Relaxed structures: K2NiAs2

Films of K2NiAs2 with (100) faces were cut to different thicknesses. Each has the bulk's composition, and bare surfaces. The in-plane lattice was held at the bulk's, and all atoms relaxed.

K2NiAs2 (Cmcm), relaxed in LDA (GPAW):
{"group": "Cmcm", "cell": {"a": 6.389, "b": 13.508, "c": 5.6}, "sites": [["As", "8g", 0.1896, 0.1024, 0.75], ["K", "4c", 0, 0.2062, 0.25], ["K", "4c", 0, 0.4082, 0.75], ["Ni", "4a", 0, 0, 0]]}

The (100) surface of K2NiAs2 (Cmcm), 6.4 Å film, relaxed in LDA (GPAW):
20
Lattice="13.5088 0 0 0 5.5996 0 0 0 18.6184" pbc="T T F"
K 4.392 1.4 7.078
K 9.117 4.2 7.078
As 7.908 1.4 7.172
As 5.601 4.2 7.172
K 11.479 1.4 7.908
K 2.03 4.2 7.908
Ni 6.754 0 8.573
Ni 6.754 2.8 8.573
As 1.498 1.4 9.03
As 12.011 4.2 9.03
As 8.252 1.4 9.589
As 5.256 4.2 9.589
Ni 0 0 10.045
Ni 0 2.8 10.045
K 4.725 1.4 10.711
K 8.784 4.2 10.711
As 1.153 1.4 11.446
As 12.356 4.2 11.446
K 11.146 1.4 11.541
K 2.363 4.2 11.541

The (100) surface of K2NiAs2 (Cmcm), 9.6 Å film, relaxed in LDA (GPAW):
30
Lattice="13.5088 0 0 0 5.5996 0 0 0 21.8135" pbc="T T F"
As 7.865 1.4 6.525
As 5.644 4.2 6.525
K 4.221 1.4 7.098
K 9.288 4.2 7.098
Ni 6.754 0 7.992
K 11.915 1.4 7.981
Ni 6.754 2.8 7.992
K 1.594 4.2 7.981
As 8.321 1.4 8.938
As 5.188 4.2 8.938
As 1.351 1.4 9.664
As 12.158 4.2 9.664
Ni 0 0 10.907
K 5.508 1.4 10.907
K 10.698 1.4 10.907
Ni 0 2.8 10.907
K 2.811 4.2 10.907
K 8 4.2 10.907
As 1.351 1.4 12.15
As 12.158 4.2 12.15
As 8.321 1.4 12.875
As 5.188 4.2 12.875
Ni 6.754 0 13.822
K 11.915 1.4 13.833
Ni 6.754 2.8 13.822
K 1.594 4.2 13.833
K 4.221 1.4 14.716
K 9.288 4.2 14.716
As 7.865 1.4 15.288
As 5.644 4.2 15.288

The (100) surface of K2NiAs2 (Cmcm), 12.8 Å film, relaxed in LDA (GPAW):
40
Lattice="13.5088 0 0 0 5.5996 0 0 0 25.0085" pbc="T T F"
As 7.889 1.4 6.672
As 5.62 4.2 6.672
K 4.223 1.4 7.215
K 9.286 4.2 7.215
K 11.788 1.4 8.003
K 1.721 4.2 8.003
Ni 6.754 0 8.091
Ni 6.754 2.8 8.091
As 8.321 1.4 9.082
As 5.188 4.2 9.082
As 1.376 1.4 9.466
As 12.132 4.2 9.466
Ni 0 0 10.702
Ni 0 2.8 10.702
K 5.53 1.4 10.857
K 7.979 4.2 10.857
K 10.714 1.4 11.11
K 2.795 4.2 11.11
As 1.349 1.4 11.912
As 12.16 4.2 11.912
As 8.103 1.4 13.097
As 5.405 4.2 13.097
K 3.96 1.4 13.898
K 9.549 4.2 13.898
K 12.284 1.4 14.151
K 1.224 4.2 14.151
Ni 6.754 0 14.306
Ni 6.754 2.8 14.306
As 8.131 1.4 15.543
As 5.378 4.2 15.543
As 1.567 1.4 15.926
As 11.942 4.2 15.926
Ni 0 0 16.918
Ni 0 2.8 16.918
K 5.033 1.4 17.006
K 8.476 4.2 17.006
K 10.977 1.4 17.794
K 2.532 4.2 17.794
As 1.135 1.4 18.337
As 12.374 4.2 18.337
